Trigonal AlTaW2Mo4 from first principles

This crystal was modelled from TiTaW2Mo4 (R-3m; itself made from TiWMo2 by substitution) by replacing Ti by Al.

PBEsol: plane-wave DFT (VASP), gave the structure
PET-OMat-S: machine-learned potential, relaxed for itself

Computing times, on virtual CPUs of a shared server
Method | k-points | One run
PBEsol (VASP) | 9×9×9 | 2.6 min on 2 CPUs
PET-OMat-S | n/a | under 1 s on 1 CPU
One run is the wall time to compute the 8-atom cell from scratch, at fixed geometry with those k-points, plus any analysis of its bands, orbitals and charges, which differs between methods.

The density of states is a broadened average over interpolated bands, and can be 20% or more from the value at the Fermi level itself.

The crystal is trigonal (R-3m). Its primitive cell in JSON:
{"lattice_angstrom": [[2.2276, -3.8584, 0.0], [2.2276, 3.8584, 0.0], [-2.2276, 1.2861, 7.2506]], "species": ["Al", "Mo", "Mo", "Mo", "Mo", "Ta", "W", "W"], "fractional": [[0.0, 0.5, 0.5], [0.7519, 0.8759, 0.6278], [0.2481, 0.1241, 0.3722], [0.7485, 0.3743, 0.1228], [0.2515, 0.6257, 0.8772], [0.0, 0.0, 0.0], [0.4944, 0.2472, 0.7416], [0.5056, 0.7528, 0.2584]]}

At 0 K, PET-OMat-S finds no imaginary vibration in a supercell of 32 atoms.

Property | Method and value
Formation energy (eV/atom) | PBEsol gives −0.073, PET-OMat-S gives −0.068
Volume per atom (Å³) | PBEsol gives 15.58, PET-OMat-S gives 16.02
Bulk modulus (GPa) | PET-OMat-S gives 230
Density of states at E_F (states/eV per atom) | PBEsol gives 0.71

It has no band gap in PBEsol, and the states at the Fermi level are mainly Mo d.